Crystal record: VWO5 (Cm)

VWO5 was modelled from TiWO5 (Cm; itself made from Nb2O5 by substitution) by replacing Ti by V.

How was it computed?
VASP relaxed the cell in r2SCAN, with PBE PAW potentials (O, V_sv, W_sv), a 520 eV cutoff, Gaussian smearing of 0.1 eV. That geometry also served for the hybrid HSE06 (VASP). A copy was also relaxed with PBEsol (VASP).

Computing times, on virtual CPUs of a shared Intel Xeon server
Method | k-points | One run
r2SCAN (VASP) | 10×10×9 | not given
PBEsol (VASP) | 10×10×9 | not given
HSE06 (VASP) | 6×6×5 | not given
PBEsol+DMFT (w2dynamics) | 10×10×10 | 20 min on 8 CPUs
One run is the wall time to compute the 7-atom cell from scratch, at fixed geometry with those k-points, plus any analysis of its bands, orbitals and charges, which differs between methods. DMFT's k-points and times are for primitive cells, which can have fewer atoms, and one run covers its bands and all the iterations of its loop.

Spin-orbit coupling is left out of the properties listed below, though the crystal holds W. Bulk VWO5 was computed with parallel spins. At its relaxed geometry under PBEsol, one antiparallel start ends within 15 meV per magnetic atom, so the true order is left open. That test may not hold for r2SCAN, which finds much larger moments.

What does the calculation predict?
Method | Band gap (eV) | Formation energy (eV/atom) | Spin moment per atom (μB) | Volume per atom (Å³)
r2SCAN | 0.31 | −2.409 | 0.14 | 12.90
HSE06 | 1.59 | n/a | 0.14 | n/a
PBEsol | 0.00 | −2.260 | 0.12 | 12.61

In r2SCAN the valence edge is mainly V d; the conduction edge is mainly W d. Dynamical mean-field theory (PBEsol+DMFT in w2dynamics; U = 5.8 eV and J = 0.64 eV on V d; a static U of 8 eV on O p) describes the paramagnet at 600 K. Such results depend on U and J, and a gap is typically 0.6 eV off. The paramagnet is an insulator, whose states are 78% V d just below the gap and 41% just above. It has a gap of about 0.5 eV and unscreened d moments of up to 0.9 μB.

What is known of its stability?
At 0 K, the machine-learned potential PET-OMat-S finds no imaginary vibration in a supercell of 56 atoms.

Where are the atoms?
data_VWO5
_symmetry_space_group_name_H-M 'Cm'
_symmetry_Int_Tables_number 8
_cell_length_a 12.085
_cell_length_b 3.798
_cell_length_c 3.934
_cell_angle_alpha 90
_cell_angle_beta 90.56
_cell_angle_gamma 90
loop_
_atom_site_label
_atom_site_fract_x
_atom_site_fract_y
_atom_site_fract_z
O1 0.8486 0 0.4799
O2 0.1499 0 0.5033
O3 0.9966 0 0.9984
O4 0.6854 0 0.0045
O5 0.3207 0 0.996
V1 0.1498 0 0.0915
W1 0.849 0 0.9264